Relaxed structures: MoSiC2

In MoSiC2, one C atom in 14 (3-fold site) was replaced by B or N. All runs used one cell of 28 atoms, in which the atoms and the lattice relaxed.

B substituting for C (3-fold site) in MoSiC2 (R3m), 1 in 14, relaxed in PBE (Quantum ESPRESSO):
{"group": "R3", "cell": {"a": 8.305, "c": 16.653}, "sites": [["B", "3a", 0, 0, 0.0027], ["C", "3a", 0, 0, 0.4932], ["C", "9b", 0.0439, 0.2345, 0.6741], ["C", "9b", 0.0614, 0.2388, 0.1583], ["C", "9b", 0.1366, 0.717, 0.4902], ["C", "9b", 0.1433, 0.71, 0.007], ["Mo", "3a", 0, 0, 0.8783], ["Mo", "9b", 0.0458, 0.2419, 0.5455], ["Mo", "9b", 0.1498, 0.7292, 0.8795], ["Si", "3a", 0, 0, 0.375], ["Si", "9b", 0.0507, 0.2474, 0.0392], ["Si", "9b", 0.1409, 0.7115, 0.3733]]}

N substituting for C (3-fold site) in MoSiC2 (R3m), 1 in 14, relaxed in PBE (Quantum ESPRESSO):
{"group": "R3", "cell": {"a": 8.169, "c": 16.866}, "sites": [["C", "3a", 0, 0, 0.4884], ["C", "9b", 0.0359, 0.2317, 0.1563], ["C", "9b", 0.0511, 0.2415, 0.6731], ["C", "9b", 0.1426, 0.7175, 0.0069], ["C", "9b", 0.1499, 0.7142, 0.4884], ["Mo", "3a", 0, 0, 0.8805], ["Mo", "9b", 0.0482, 0.237, 0.5459], ["Mo", "9b", 0.1318, 0.7043, 0.879], ["N", "3a", 0, 0, 0.013], ["Si", "3a", 0, 0, 0.3728], ["Si", "9b", 0.0465, 0.2369, 0.0427], ["Si", "9b", 0.1445, 0.7167, 0.3728]]}
